Relaxed structures: NiCuAl2

In NiCuAl2, every Ni atom was replaced by Co, Ru or Pt. Each began in the structure of NiCuAl2, and the atoms and the lattice relaxed within its symmetry.

CoCuAl2 (Imm2), relaxed in PBEsol (VASP):
{"group": "Imm2", "cell": {"a": 2.743, "b": 7.706, "c": 4.722}, "sites": [["Al", "4d", 0, 0.2412, 0.3308], ["Co", "2b", 0, 0.5, 0.6604], ["Cu", "2a", 0, 0, 0.6781]]}

PtCuAl2 (Imm2), relaxed in r2SCAN (VASP):
{"group": "Imm2", "cell": {"a": 2.876, "b": 8.049, "c": 4.868}, "sites": [["Al", "4d", 0, 0.249, 0.6671], ["Cu", "2a", 0, 0, 0.332], ["Pt", "2b", 0, 0.5, 0.3338]]}

PtCuAl2 (Imm2), relaxed in MS-PBEl (VASP):
{"group": "Imm2", "cell": {"a": 2.88, "b": 8.033, "c": 4.883}, "sites": [["Al", "4d", 0, 0.2491, 0.6672], ["Cu", "2a", 0, 0, 0.3319], ["Pt", "2b", 0, 0.5, 0.3337]]}

PtCuAl2 (Imm2), held on the lattice of NiCuAl2, relaxed in PBEsol (VASP):
{"group": "Imm2", "cell": {"a": 2.753, "b": 7.774, "c": 4.745}, "sites": [["Al", "4d", 0, 0.2525, 0.6671], ["Cu", "2a", 0, 0, 0.3349], ["Pt", "2b", 0, 0.5, 0.3309]]}
